Relaxed structures from a DFT study of As on Ge's site in Ge (Fd-3m)

They can include metastable forms and reference structures, such as a clean host or a free molecule. Learned potentials proposed many of the starting structures, and made any amorphous part.

A periodic cell (AsGe53, charge +1), relaxed in r2SCAN:
54
Lattice="8.5147 -8.5147 0 8.5147 0 8.5147 0 -8.5147 8.5147" pbc="T T T"
Ge 4.955 -3.558 2.133
Ge 7.773 -6.382 2.16
Ge 2.138 -0.737 2.157
Ge 9.19 -10.657 3.568
Ge 6.369 -7.843 3.571
Ge 3.537 -4.978 3.552
Ge 7.796 -9.235 4.99
Ge 4.965 -6.382 4.963
Ge 10.64 -6.392 4.984
Ge 2.131 -3.551 4.963
Ge 7.784 -3.563 4.963
Ge 4.952 -0.734 4.964
Ge 9.194 -13.481 6.386
Ge 6.376 -10.655 6.407
Ge 12.047 -10.646 6.401
Ge 3.551 -7.836 6.384
Ge 9.218 -7.81 6.401
Ge 6.384 -4.979 6.401
Ge 7.798 -12.065 7.816
Ge 4.97 -9.23 7.816
Ge 10.632 -9.229 7.81
Ge 2.165 -6.352 7.773
Ge 7.8 -6.395 7.809
Ge 13.464 -6.398 7.81
Ge 4.959 -3.555 7.792
Ge 10.629 -3.561 7.81
Ge 7.755 -0.755 7.784
As 9.219 -16.323 9.211
Ge 6.373 -13.49 9.22
Ge 3.542 -10.654 9.217
Ge 9.217 -10.645 9.236
Ge 6.387 -7.811 9.238
Ge 12.049 -7.813 9.237
Ge 9.215 -4.978 9.236
Ge 12.068 -13.474 9.269
Ge 14.878 -10.664 9.269
Ge 7.794 -9.236 10.645
Ge 13.456 -9.233 10.65
Ge 10.632 -6.394 10.643
Ge 10.632 -12.054 10.652
Ge 4.976 -6.395 10.651
Ge 7.797 -3.57 10.65
Ge 12.063 -16.306 12.081
Ge 9.239 -13.485 12.08
Ge 14.89 -13.485 12.086
Ge 6.377 -10.654 12.066
Ge 12.057 -10.653 12.088
Ge 9.213 -7.813 12.063
Ge 13.474 -12.069 13.495
Ge 10.626 -9.229 13.474
Ge 7.797 -6.401 13.475
Ge 14.881 -16.312 14.901
Ge 12.057 -13.484 14.92
Ge 9.228 -10.658 14.901

A periodic cell (AsGe53, charge -1), relaxed in r2SCAN:
54
Lattice="8.5147 -8.5147 0 8.5147 0 8.5147 0 -8.5147 8.5147" pbc="T T T"
As 8.759 -8.275 1.243
Ge 4.977 -3.537 2.15
Ge 7.735 -6.241 2.153
Ge 2.267 -0.791 2.156
Ge 9.262 -10.674 3.547
Ge 6.363 -7.763 3.537
Ge 3.546 -4.967 3.572
Ge 7.838 -9.19 4.883
Ge 10.655 -6.372 4.948
Ge 4.921 -6.41 4.993
Ge 2.102 -3.599 5.002
Ge 7.799 -3.535 4.999
Ge 4.975 -0.715 4.999
Ge 6.427 -10.601 6.323
Ge 12.049 -10.666 6.391
Ge 9.231 -7.797 6.37
Ge 6.362 -4.978 6.387
Ge 9.232 -13.54 6.476
Ge 3.491 -7.791 6.467
Ge 5.006 -9.212 7.749
Ge 7.815 -12.019 7.752
Ge 10.647 -9.216 7.789
Ge 7.811 -6.38 7.787
Ge 13.499 -6.35 7.799
Ge 4.894 -3.621 7.805
Ge 10.677 -3.534 7.798
Ge 7.754 -0.768 7.751
Ge 1.877 -6.639 8.013
Ge 11.96 -13.579 9.212
Ge 6.379 -13.385 9.206
Ge 3.642 -10.652 9.204
Ge 14.843 -10.702 9.182
Ge 9.224 -10.629 9.224
Ge 6.396 -7.802 9.221
Ge 12.072 -7.786 9.207
Ge 9.24 -4.958 9.209
Ge 10.649 -12.055 10.627
Ge 7.813 -9.212 10.646
Ge 13.496 -9.214 10.605
Ge 4.968 -6.381 10.627
Ge 10.653 -6.376 10.633
Ge 7.812 -3.535 10.61
Ge 14.914 -13.473 12.039
Ge 12.076 -10.626 12.037
Ge 12.104 -16.323 12.084
Ge 9.223 -13.433 12.087
Ge 6.399 -10.628 12.085
Ge 9.236 -7.794 12.073
Ge 13.501 -12.043 13.445
Ge 10.676 -9.212 13.47
Ge 7.816 -6.357 13.472
Ge 14.911 -16.295 14.894
Ge 12.082 -13.463 14.879
Ge 9.253 -10.635 14.89

A periodic cell (AsGe53, atomic moments summing to 0.6 μB), relaxed in r2SCAN:
54
Lattice="8.5147 -8.5147 0 8.5147 0 8.5147 0 -8.5147 8.5147" pbc="T T T"
Ge 7.753 -6.328 2.139
Ge 4.958 -3.545 2.139
Ge 2.171 -0.75 2.134
Ge 9.214 -10.65 3.561
Ge 6.37 -7.806 3.566
Ge 3.539 -4.966 3.565
Ge 7.795 -9.228 4.966
Ge 4.952 -6.384 4.978
Ge 10.627 -6.393 4.973
Ge 2.12 -3.553 4.975
Ge 7.789 -3.543 4.977
Ge 4.958 -0.716 4.975
Ge 9.189 -13.485 6.398
Ge 6.375 -10.645 6.394
Ge 12.05 -10.645 6.401
Ge 3.534 -7.829 6.401
Ge 9.21 -7.813 6.4
Ge 6.377 -4.97 6.403
Ge 7.784 -12.061 7.809
Ge 4.958 -9.236 7.809
Ge 10.631 -9.229 7.811
Ge 2.124 -6.377 7.79
Ge 7.795 -6.392 7.81
Ge 13.465 -6.386 7.809
Ge 4.952 -3.553 7.81
Ge 10.639 -3.559 7.808
Ge 7.782 -0.725 7.772
Ge 6.35 -13.466 9.233
Ge 3.552 -10.668 9.234
Ge 9.208 -10.647 9.236
Ge 14.891 -10.646 9.25
Ge 6.373 -7.812 9.234
Ge 12.049 -7.808 9.236
Ge 9.216 -4.975 9.234
As 9.197 -16.333 9.259
Ge 12.046 -13.489 9.259
Ge 7.791 -9.229 10.646
Ge 13.469 -9.221 10.65
Ge 10.639 -6.384 10.648
Ge 7.802 -3.556 10.646
Ge 10.625 -12.06 10.653
Ge 4.961 -6.396 10.652
Ge 12.056 -16.322 12.083
Ge 9.213 -13.476 12.087
Ge 14.89 -13.485 12.072
Ge 6.375 -10.644 12.077
Ge 12.054 -10.648 12.075
Ge 9.215 -7.809 12.064
Ge 13.472 -12.068 13.484
Ge 10.632 -9.227 13.473
Ge 7.796 -6.392 13.471
Ge 14.884 -16.306 14.905
Ge 12.051 -13.489 14.907
Ge 9.232 -10.652 14.908

A periodic cell (AsGe127, atomic moments summing to 0.6 μB), relaxed in r2SCAN:
128
Lattice="11.353 -11.353 0 11.353 0 11.353 0 -11.353 11.353" pbc="T T T"
Ge 10.605 -9.169 2.142
Ge 7.805 -6.379 2.125
Ge 4.973 -3.546 2.126
Ge 2.181 -0.748 2.142
Ge 6.387 -7.799 3.547
Ge 3.554 -4.965 3.547
Ge 12.062 -13.488 3.556
Ge 9.217 -10.64 3.554
Ge 10.647 -12.056 4.962
Ge 7.801 -9.213 4.967
Ge 13.476 -9.229 4.966
Ge 4.966 -6.387 4.967
Ge 10.639 -6.377 4.968
Ge 2.138 -3.551 4.965
Ge 7.807 -3.545 4.968
Ge 4.974 -0.715 4.968
Ge 12.061 -16.318 6.393
Ge 9.226 -13.478 6.384
Ge 14.902 -13.481 6.391
Ge 6.386 -10.643 6.394
Ge 12.061 -10.644 6.395
Ge 3.544 -7.808 6.389
Ge 9.224 -7.8 6.392
Ge 6.385 -4.965 6.388
Ge 10.64 -14.898 7.802
Ge 7.806 -12.065 7.802
Ge 13.482 -12.064 7.806
Ge 4.958 -9.224 7.81
Ge 10.64 -9.223 7.805
Ge 16.317 -9.221 7.8
Ge 2.126 -6.395 7.809
Ge 7.802 -6.381 7.807
Ge 13.483 -6.388 7.8
Ge 4.967 -3.549 7.807
Ge 10.644 -3.54 7.803
Ge 7.811 -0.708 7.802
Ge 12.035 -19.158 9.229
Ge 9.214 -16.312 9.224
Ge 14.893 -16.319 9.229
Ge 6.392 -13.491 9.223
Ge 12.057 -13.479 9.228
Ge 17.738 -13.475 9.226
Ge 3.547 -10.669 9.229
Ge 9.225 -10.648 9.227
Ge 14.898 -10.639 9.226
Ge 6.387 -7.81 9.23
Ge 12.066 -7.808 9.225
Ge 9.229 -4.965 9.228
Ge 10.63 -17.727 10.642
Ge 7.796 -14.908 10.647
Ge 13.475 -14.898 10.643
Ge 4.977 -12.075 10.643
Ge 10.638 -12.066 10.646
Ge 16.315 -12.06 10.639
Ge 2.149 -9.203 10.616
Ge 7.806 -9.229 10.643
Ge 13.483 -9.223 10.642
Ge 19.145 -9.216 10.639
Ge 4.962 -6.389 10.639
Ge 10.645 -6.391 10.637
Ge 16.325 -6.381 10.643
Ge 13.489 -3.559 10.639
Ge 7.805 -3.544 10.635
Ge 10.624 -0.729 10.601
As 12.056 -22.002 12.071
Ge 14.9 -19.157 12.089
Ge 9.203 -19.144 12.057
Ge 6.38 -16.324 12.078
Ge 12.055 -16.317 12.067
Ge 17.738 -16.319 12.072
Ge 3.561 -13.503 12.057
Ge 9.216 -13.488 12.064
Ge 14.896 -13.478 12.066
Ge 20.576 -13.482 12.076
Ge 6.388 -10.65 12.067
Ge 12.061 -10.643 12.063
Ge 17.732 -10.641 12.063
Ge 9.227 -7.809 12.066
Ge 14.904 -7.803 12.061
Ge 12.065 -4.974 12.061
Ge 13.475 -17.728 13.487
Ge 10.635 -14.902 13.482
Ge 16.315 -14.897 13.482
Ge 7.803 -12.07 13.482
Ge 13.476 -12.062 13.481
Ge 19.153 -12.055 13.479
Ge 4.976 -9.23 13.487
Ge 10.643 -9.229 13.482
Ge 16.32 -9.218 13.479
Ge 7.809 -6.389 13.48
Ge 13.488 -6.386 13.478
Ge 10.652 -3.553 13.478
Ge 14.91 -21.995 14.914
Ge 17.743 -19.159 14.91
Ge 12.063 -19.148 14.914
Ge 9.218 -16.322 14.905
Ge 14.899 -16.316 14.911
Ge 20.58 -16.32 14.904
Ge 6.384 -13.486 14.906
Ge 12.059 -13.487 14.903
Ge 17.739 -13.479 14.905
Ge 9.219 -10.647 14.903
Ge 14.902 -10.643 14.9
Ge 12.063 -7.804 14.899
Ge 16.316 -17.743 16.317
Ge 13.474 -14.903 16.321
Ge 19.16 -14.9 16.316
Ge 10.639 -12.067 16.314
Ge 16.32 -12.059 16.318
Ge 7.802 -9.232 16.32
Ge 13.481 -9.225 16.313
Ge 10.647 -6.386 16.317
Ge 14.896 -19.162 17.741
Ge 20.569 -19.154 17.734
Ge 17.738 -16.322 17.736
Ge 9.224 -13.481 17.745
Ge 14.905 -13.489 17.736
Ge 12.059 -10.645 17.734
Ge 17.733 -21.998 17.75
Ge 12.059 -16.324 17.751
Ge 13.482 -12.068 19.143
Ge 10.636 -9.224 19.143
Ge 19.155 -17.737 19.154
Ge 16.322 -14.905 19.154
Ge 20.568 -21.98 20.577
Ge 17.729 -19.152 20.574
Ge 14.906 -16.33 20.574
Ge 12.079 -13.49 20.575

A periodic cell (AsGe127, charge +1), relaxed in r2SCAN:
128
Lattice="11.353 -11.353 0 11.353 0 11.353 0 -11.353 11.353" pbc="T T T"
Ge 7.805 -6.388 2.133
Ge 4.968 -3.547 2.133
Ge 10.619 -9.204 2.152
Ge 2.153 -0.734 2.152
Ge 6.386 -7.807 3.548
Ge 3.546 -4.965 3.547
Ge 12.042 -13.486 3.552
Ge 9.218 -10.664 3.554
Ge 10.647 -12.06 4.981
Ge 7.804 -9.226 4.969
Ge 13.481 -9.226 4.977
Ge 4.968 -6.386 4.964
Ge 10.642 -6.387 4.965
Ge 2.129 -3.549 4.969
Ge 7.804 -3.55 4.967
Ge 4.968 -0.712 4.968
Ge 12.058 -16.323 6.389
Ge 9.222 -13.482 6.388
Ge 14.9 -13.482 6.384
Ge 6.383 -10.649 6.389
Ge 12.064 -10.641 6.397
Ge 3.55 -7.804 6.384
Ge 9.223 -7.805 6.382
Ge 6.385 -4.968 6.382
Ge 10.645 -14.899 7.807
Ge 7.809 -12.061 7.809
Ge 13.484 -12.067 7.809
Ge 4.963 -9.223 7.809
Ge 10.641 -9.22 7.807
Ge 16.317 -9.226 7.807
Ge 2.133 -6.391 7.809
Ge 7.806 -6.385 7.801
Ge 13.482 -6.387 7.807
Ge 4.97 -3.548 7.801
Ge 10.643 -3.547 7.807
Ge 7.807 -0.712 7.806
Ge 12.037 -19.154 9.219
Ge 9.22 -16.315 9.221
Ge 14.904 -16.319 9.22
Ge 6.39 -13.483 9.223
Ge 12.063 -13.483 9.227
Ge 17.741 -13.483 9.221
Ge 3.551 -10.67 9.217
Ge 9.225 -10.641 9.226
Ge 14.9 -10.644 9.225
Ge 6.385 -7.801 9.22
Ge 12.063 -7.805 9.225
Ge 9.222 -4.965 9.221
Ge 10.642 -17.726 10.645
Ge 7.809 -14.898 10.647
Ge 13.487 -14.901 10.642
Ge 4.981 -12.061 10.647
Ge 10.647 -12.061 10.643
Ge 16.32 -12.068 10.64
Ge 2.16 -9.195 10.614
Ge 7.806 -9.218 10.64
Ge 13.48 -9.226 10.643
Ge 19.146 -9.226 10.645
Ge 4.965 -6.389 10.641
Ge 10.639 -6.388 10.639
Ge 16.316 -6.39 10.647
Ge 13.479 -3.56 10.646
Ge 7.806 -3.548 10.642
Ge 10.615 -0.736 10.62
Ge 9.219 -19.153 12.042
Ge 3.553 -13.486 12.042
As 12.066 -21.994 12.055
Ge 14.905 -19.151 12.087
Ge 6.385 -16.32 12.056
Ge 12.062 -16.311 12.063
Ge 17.737 -16.321 12.065
Ge 9.228 -13.478 12.063
Ge 14.901 -13.481 12.063
Ge 20.569 -13.488 12.085
Ge 6.399 -10.643 12.063
Ge 12.063 -10.642 12.064
Ge 17.728 -10.643 12.061
Ge 9.224 -7.804 12.062
Ge 14.897 -7.808 12.064
Ge 12.061 -4.978 12.062
Ge 13.482 -17.724 13.486
Ge 10.643 -14.899 13.486
Ge 16.32 -14.9 13.481
Ge 7.81 -12.065 13.486
Ge 13.482 -12.063 13.482
Ge 19.145 -12.061 13.481
Ge 4.981 -9.226 13.481
Ge 10.645 -9.222 13.481
Ge 16.317 -9.225 13.486
Ge 7.808 -6.385 13.482
Ge 13.483 -6.389 13.486
Ge 10.646 -3.56 13.481
Ge 14.907 -21.977 14.904
Ge 12.082 -19.154 14.903
Ge 17.742 -19.153 14.902
Ge 9.223 -16.32 14.9
Ge 14.907 -16.315 14.904
Ge 20.574 -16.32 14.904
Ge 6.386 -13.481 14.901
Ge 12.063 -13.479 14.902
Ge 17.736 -13.484 14.903
Ge 9.226 -10.64 14.9
Ge 14.898 -10.645 14.901
Ge 12.06 -7.805 14.902
Ge 16.322 -17.739 16.323
Ge 13.482 -14.9 16.318
Ge 19.156 -14.901 16.323
Ge 10.639 -12.066 16.318
Ge 16.319 -12.063 16.32
Ge 7.806 -9.224 16.318
Ge 13.485 -9.221 16.319
Ge 10.643 -6.386 16.32
Ge 17.74 -21.989 17.739
Ge 14.901 -19.156 17.74
Ge 20.571 -19.153 17.735
Ge 12.067 -16.319 17.738
Ge 17.737 -16.319 17.742
Ge 9.222 -13.483 17.739
Ge 14.904 -13.486 17.735
Ge 12.06 -10.643 17.726
Ge 13.479 -12.064 19.141
Ge 10.642 -9.225 19.143
Ge 19.156 -17.739 19.161
Ge 16.32 -14.9 19.162
Ge 20.572 -21.974 20.571
Ge 17.734 -19.156 20.575
Ge 14.902 -16.322 20.576
Ge 12.083 -13.484 20.572

A periodic cell (AsGe53, charge +1), relaxed in HSE06:
54
Lattice="8.5147 -8.5147 0 8.5147 0 8.5147 0 -8.5147 8.5147" pbc="T T T"
Ge 4.955 -3.558 2.133
Ge 7.773 -6.382 2.16
Ge 2.138 -0.737 2.157
Ge 9.19 -10.657 3.568
Ge 6.369 -7.843 3.571
Ge 3.537 -4.978 3.552
Ge 7.796 -9.235 4.99
Ge 4.965 -6.382 4.963
Ge 10.64 -6.392 4.984
Ge 2.131 -3.551 4.963
Ge 7.784 -3.563 4.963
Ge 4.952 -0.734 4.964
Ge 9.194 -13.481 6.386
Ge 6.376 -10.655 6.407
Ge 12.047 -10.646 6.401
Ge 3.551 -7.836 6.384
Ge 9.218 -7.81 6.401
Ge 6.384 -4.979 6.401
Ge 7.798 -12.065 7.816
Ge 4.97 -9.23 7.816
Ge 10.632 -9.229 7.81
Ge 2.165 -6.352 7.773
Ge 7.8 -6.395 7.809
Ge 13.464 -6.398 7.81
Ge 4.959 -3.555 7.792
Ge 10.629 -3.561 7.81
Ge 7.755 -0.755 7.784
As 9.219 -16.323 9.211
Ge 6.373 -13.49 9.22
Ge 3.542 -10.654 9.217
Ge 9.217 -10.645 9.236
Ge 6.387 -7.811 9.238
Ge 12.049 -7.813 9.237
Ge 9.215 -4.978 9.236
Ge 12.068 -13.474 9.269
Ge 14.878 -10.664 9.269
Ge 7.794 -9.236 10.645
Ge 13.456 -9.233 10.65
Ge 10.632 -6.394 10.643
Ge 10.632 -12.054 10.652
Ge 4.976 -6.395 10.651
Ge 7.797 -3.57 10.65
Ge 12.063 -16.306 12.081
Ge 9.239 -13.485 12.08
Ge 14.89 -13.485 12.086
Ge 6.377 -10.654 12.066
Ge 12.057 -10.653 12.088
Ge 9.213 -7.813 12.063
Ge 13.474 -12.069 13.495
Ge 10.626 -9.229 13.474
Ge 7.797 -6.401 13.475
Ge 14.881 -16.312 14.901
Ge 12.057 -13.484 14.92
Ge 9.228 -10.658 14.901

A periodic cell (AsGe53, net moment 1 μB), relaxed in HSE06:
54
Lattice="8.5147 -8.5147 0 8.5147 0 8.5147 0 -8.5147 8.5147" pbc="T T T"
Ge 7.741 -6.315 2.123
Ge 4.957 -3.547 2.137
Ge 2.186 -0.767 2.12
Ge 9.223 -10.645 3.558
Ge 6.377 -7.797 3.557
Ge 3.541 -4.966 3.564
Ge 7.795 -9.225 4.961
Ge 4.952 -6.388 4.976
Ge 10.627 -6.392 4.965
Ge 2.119 -3.555 4.975
Ge 7.791 -3.545 4.976
Ge 4.958 -0.714 4.975
Ge 9.194 -13.485 6.403
Ge 6.377 -10.643 6.393
Ge 12.049 -10.645 6.402
Ge 3.534 -7.825 6.403
Ge 9.211 -7.81 6.397
Ge 6.376 -4.971 6.402
Ge 7.78 -12.063 7.81
Ge 4.956 -9.238 7.809
Ge 10.63 -9.227 7.812
Ge 2.113 -6.39 7.799
Ge 7.794 -6.391 7.811
Ge 13.469 -6.382 7.81
Ge 4.953 -3.553 7.81
Ge 10.641 -3.555 7.809
Ge 7.788 -0.721 7.778
Ge 6.344 -13.458 9.239
Ge 3.562 -10.676 9.237
Ge 9.208 -10.649 9.235
Ge 14.893 -10.643 9.249
Ge 6.372 -7.813 9.235
Ge 12.053 -7.806 9.234
Ge 9.217 -4.971 9.234
As 9.196 -16.337 9.276
Ge 12.043 -13.491 9.255
Ge 7.789 -9.232 10.648
Ge 10.639 -6.384 10.648
Ge 7.803 -3.551 10.649
Ge 10.623 -12.063 10.655
Ge 13.471 -9.219 10.651
Ge 4.957 -6.397 10.653
Ge 12.052 -16.33 12.078
Ge 9.204 -13.48 12.08
Ge 14.889 -13.482 12.072
Ge 6.372 -10.648 12.078
Ge 12.055 -10.647 12.074
Ge 9.214 -7.808 12.066
Ge 13.47 -12.067 13.487
Ge 10.632 -9.228 13.475
Ge 7.794 -6.39 13.475
Ge 14.887 -16.31 14.911
Ge 12.048 -13.49 14.908
Ge 9.228 -10.651 14.91

A periodic cell (AsGe53, charge -1), relaxed in HSE06:
54
Lattice="8.5147 -8.5147 0 8.5147 0 8.5147 0 -8.5147 8.5147" pbc="T T T"
As 8.753 -8.279 1.253
Ge 7.739 -6.239 2.139
Ge 4.976 -3.537 2.148
Ge 2.268 -0.785 2.14
Ge 9.271 -10.666 3.541
Ge 6.37 -7.754 3.533
Ge 3.548 -4.965 3.577
Ge 7.835 -9.194 4.881
Ge 10.654 -6.373 4.947
Ge 4.92 -6.415 4.992
Ge 2.096 -3.6 5
Ge 7.802 -3.539 4.998
Ge 4.97 -0.711 5
Ge 6.422 -10.603 6.331
Ge 12.049 -10.673 6.391
Ge 9.227 -7.8 6.37
Ge 6.356 -4.978 6.387
Ge 9.261 -13.553 6.491
Ge 3.479 -7.765 6.482
Ge 7.823 -12.029 7.744
Ge 4.996 -9.203 7.743
Ge 10.647 -9.219 7.788
Ge 7.807 -6.381 7.787
Ge 13.501 -6.356 7.799
Ge 4.897 -3.618 7.813
Ge 10.673 -3.532 7.796
Ge 7.767 -0.755 7.753
Ge 1.851 -6.667 8.037
Ge 11.946 -13.593 9.182
Ge 6.377 -13.382 9.202
Ge 3.644 -10.655 9.199
Ge 14.854 -10.692 9.179
Ge 9.227 -10.64 9.224
Ge 6.386 -7.8 9.224
Ge 12.07 -7.789 9.212
Ge 9.238 -4.959 9.212
Ge 10.664 -12.067 10.619
Ge 7.813 -9.214 10.641
Ge 13.503 -9.213 10.609
Ge 4.956 -6.366 10.619
Ge 10.652 -6.375 10.638
Ge 7.814 -3.53 10.612
Ge 14.917 -13.478 12.041
Ge 12.071 -10.624 12.04
Ge 12.102 -16.32 12.078
Ge 9.225 -13.434 12.08
Ge 6.397 -10.629 12.088
Ge 9.234 -7.795 12.078
Ge 13.5 -12.044 13.446
Ge 10.683 -9.2 13.479
Ge 7.829 -6.348 13.483
Ge 14.917 -16.295 14.892
Ge 12.082 -13.465 14.883
Ge 9.253 -10.63 14.887

A periodic cell (AsGe53, charge +1), relaxed in DD-RSH-CAM:
54
Lattice="8.5147 -8.5147 0 8.5147 0 8.5147 0 -8.5147 8.5147" pbc="T T T"
Ge 4.955 -3.558 2.133
Ge 7.773 -6.382 2.16
Ge 2.138 -0.737 2.157
Ge 9.19 -10.657 3.568
Ge 6.369 -7.843 3.571
Ge 3.537 -4.978 3.552
Ge 7.796 -9.235 4.99
Ge 4.965 -6.382 4.963
Ge 10.64 -6.392 4.984
Ge 2.131 -3.551 4.963
Ge 7.784 -3.563 4.963
Ge 4.952 -0.734 4.964
Ge 9.194 -13.481 6.386
Ge 6.376 -10.655 6.407
Ge 12.047 -10.646 6.401
Ge 3.551 -7.836 6.384
Ge 9.218 -7.81 6.401
Ge 6.384 -4.979 6.401
Ge 7.798 -12.065 7.816
Ge 4.97 -9.23 7.816
Ge 10.632 -9.229 7.81
Ge 2.165 -6.352 7.773
Ge 7.8 -6.395 7.809
Ge 13.464 -6.398 7.81
Ge 4.959 -3.555 7.792
Ge 10.629 -3.561 7.81
Ge 7.755 -0.755 7.784
As 9.219 -16.323 9.211
Ge 6.373 -13.49 9.22
Ge 3.542 -10.654 9.217
Ge 9.217 -10.645 9.236
Ge 6.387 -7.811 9.238
Ge 12.049 -7.813 9.237
Ge 9.215 -4.978 9.236
Ge 12.068 -13.474 9.269
Ge 14.878 -10.664 9.269
Ge 7.794 -9.236 10.645
Ge 13.456 -9.233 10.65
Ge 10.632 -6.394 10.643
Ge 10.632 -12.054 10.652
Ge 4.976 -6.395 10.651
Ge 7.797 -3.57 10.65
Ge 12.063 -16.306 12.081
Ge 9.239 -13.485 12.08
Ge 14.89 -13.485 12.086
Ge 6.377 -10.654 12.066
Ge 12.057 -10.653 12.088
Ge 9.213 -7.813 12.063
Ge 13.474 -12.069 13.495
Ge 10.626 -9.229 13.474
Ge 7.797 -6.401 13.475
Ge 14.881 -16.312 14.901
Ge 12.057 -13.484 14.92
Ge 9.228 -10.658 14.901

A periodic cell (AsGe53, net moment 1 μB), relaxed in DD-RSH-CAM:
54
Lattice="8.5147 -8.5147 0 8.5147 0 8.5147 0 -8.5147 8.5147" pbc="T T T"
Ge 7.744 -6.32 2.122
Ge 4.956 -3.548 2.137
Ge 2.18 -0.763 2.118
Ge 9.221 -10.645 3.558
Ge 6.377 -7.799 3.558
Ge 3.541 -4.966 3.566
Ge 7.795 -9.226 4.961
Ge 4.953 -6.389 4.976
Ge 10.627 -6.392 4.966
Ge 2.118 -3.554 4.975
Ge 7.791 -3.546 4.977
Ge 4.957 -0.714 4.976
Ge 9.192 -13.486 6.404
Ge 6.377 -10.643 6.394
Ge 12.048 -10.645 6.403
Ge 3.533 -7.826 6.404
Ge 9.21 -7.811 6.398
Ge 6.376 -4.972 6.403
Ge 7.781 -12.063 7.809
Ge 4.956 -9.238 7.808
Ge 10.629 -9.227 7.812
Ge 2.115 -6.389 7.799
Ge 7.794 -6.392 7.811
Ge 13.469 -6.382 7.809
Ge 4.953 -3.554 7.811
Ge 10.64 -3.555 7.808
Ge 7.788 -0.723 7.78
Ge 6.347 -13.46 9.238
Ge 3.56 -10.673 9.236
Ge 9.207 -10.65 9.235
Ge 6.372 -7.813 9.234
Ge 12.052 -7.806 9.234
Ge 9.217 -4.971 9.234
As 9.197 -16.336 9.272
Ge 12.043 -13.491 9.257
Ge 14.893 -10.643 9.25
Ge 7.789 -9.232 10.647
Ge 10.64 -6.383 10.648
Ge 7.803 -3.552 10.648
Ge 10.624 -12.062 10.654
Ge 13.471 -9.219 10.65
Ge 4.958 -6.396 10.652
Ge 12.052 -16.328 12.077
Ge 9.206 -13.48 12.08
Ge 14.889 -13.482 12.073
Ge 6.372 -10.647 12.079
Ge 12.055 -10.648 12.074
Ge 9.214 -7.808 12.064
Ge 13.471 -12.067 13.487
Ge 10.633 -9.227 13.473
Ge 7.795 -6.39 13.473
Ge 14.889 -16.308 14.911
Ge 12.049 -13.489 14.909
Ge 9.23 -10.648 14.911

A periodic cell (AsGe53, charge -1), relaxed in DD-RSH-CAM:
54
Lattice="8.5147 -8.5147 0 8.5147 0 8.5147 0 -8.5147 8.5147" pbc="T T T"
As 8.75 -8.283 1.261
Ge 7.736 -6.235 2.141
Ge 2.272 -0.789 2.143
Ge 4.976 -3.537 2.15
Ge 9.27 -10.67 3.542
Ge 6.367 -7.755 3.533
Ge 3.546 -4.966 3.575
Ge 7.841 -9.187 4.875
Ge 10.651 -6.375 4.947
Ge 4.917 -6.413 4.995
Ge 2.098 -3.603 5.003
Ge 7.799 -3.535 5
Ge 4.974 -0.713 5.002
Ge 6.427 -10.599 6.318
Ge 12.048 -10.67 6.391
Ge 9.228 -7.799 6.372
Ge 6.358 -4.979 6.388
Ge 9.252 -13.554 6.494
Ge 3.478 -7.773 6.486
Ge 7.822 -12.019 7.743
Ge 5.006 -9.205 7.741
Ge 10.647 -9.218 7.789
Ge 7.808 -6.381 7.788
Ge 13.499 -6.353 7.8
Ge 4.889 -3.625 7.809
Ge 10.675 -3.535 7.797
Ge 7.763 -0.759 7.754
Ge 1.842 -6.675 8.041
Ge 11.941 -13.598 9.19
Ge 6.377 -13.378 9.197
Ge 3.648 -10.655 9.195
Ge 14.848 -10.698 9.179
Ge 9.225 -10.634 9.225
Ge 6.391 -7.802 9.224
Ge 12.07 -7.788 9.21
Ge 9.239 -4.96 9.21
Ge 10.659 -12.061 10.619
Ge 7.813 -9.213 10.645
Ge 13.503 -9.211 10.604
Ge 4.963 -6.371 10.62
Ge 10.652 -6.376 10.635
Ge 7.816 -3.529 10.608
Ge 14.917 -13.471 12.039
Ge 12.078 -10.625 12.037
Ge 12.105 -16.319 12.082
Ge 9.226 -13.43 12.084
Ge 6.398 -10.627 12.087
Ge 9.235 -7.794 12.077
Ge 13.5 -12.045 13.447
Ge 10.684 -9.203 13.474
Ge 7.826 -6.348 13.477
Ge 14.918 -16.29 14.894
Ge 12.081 -13.466 14.881
Ge 9.258 -10.629 14.889
